Relaxed structures: MnFe2CoNi2

Films of MnFe2CoNi2 with (110) faces were cut to different thicknesses. Each has the bulk's composition, and bare surfaces. Indices refer to the conventional cell of the ordered crystal (P4/mmm). The in-plane lattice was held at the bulk's, and all atoms relaxed.

The (110) surface of MnFe2CoNi2 (P4/mmm), 3.4 Å film, spin-polarized, relaxed in PBEsol (VASP):
12
Lattice="10.6148 0 0 0 3.4477 0 0 0 14.7234" pbc="T T F"
Mn 0 1.724 6.324
Co 5.307 0 6.448
Fe 3.642 1.724 6.491
Fe 6.973 1.724 6.491
Ni 1.808 0 6.57
Ni 8.806 0 6.57
Fe 3.642 0 8.232
Fe 6.973 0 8.232
Ni 1.808 1.724 8.154
Ni 8.806 1.724 8.154
Co 5.307 1.724 8.275
Mn 0 0 8.399

The (110) surface of MnFe2CoNi2 (P4/mmm), 5.2 Å film, spin-polarized, relaxed in PBEsol (VASP):
18
Lattice="10.6148 0 0 0 3.4477 0 0 0 16.4469" pbc="T T F"
Mn 0 1.724 6.186
Co 5.307 0 6.41
Ni 1.83 0 6.491
Ni 8.785 0 6.491
Fe 3.617 1.724 6.471
Fe 6.998 1.724 6.471
Mn 0 0 8.223
Fe 3.557 0 8.223
Fe 7.058 0 8.223
Ni 1.744 1.724 8.223
Co 5.307 1.724 8.223
Ni 8.871 1.724 8.223
Ni 1.83 0 9.955
Co 5.307 0 10.037
Ni 8.785 0 9.955
Fe 3.617 1.724 9.976
Fe 6.998 1.724 9.976
Mn 0 1.724 10.26

The (110) surface of MnFe2CoNi2 (P4/mmm), 6.9 Å film, spin-polarized, relaxed in PBEsol (VASP):
24
Lattice="10.6148 0 0 0 3.4477 0 0 0 18.1703" pbc="T T F"
Mn 0 1.724 6.085
Ni 1.835 0 6.453
Co 5.307 0 6.453
Ni 8.78 0 6.453
Fe 3.635 1.724 6.465
Fe 6.979 1.724 6.465
Mn 0 0 8.091
Fe 3.523 0 8.222
Fe 7.092 0 8.222
Ni 1.739 1.724 8.174
Co 5.307 1.724 8.228
Ni 8.876 1.724 8.174
Co 5.307 0 9.942
Fe 3.523 1.724 9.948
Fe 7.092 1.724 9.948
Ni 1.739 0 9.996
Ni 8.876 0 9.996
Mn 0 1.724 10.08
Fe 3.635 0 11.705
Fe 6.979 0 11.705
Ni 1.835 1.724 11.718
Co 5.307 1.724 11.718
Ni 8.78 1.724 11.718
Mn 0 0 12.085
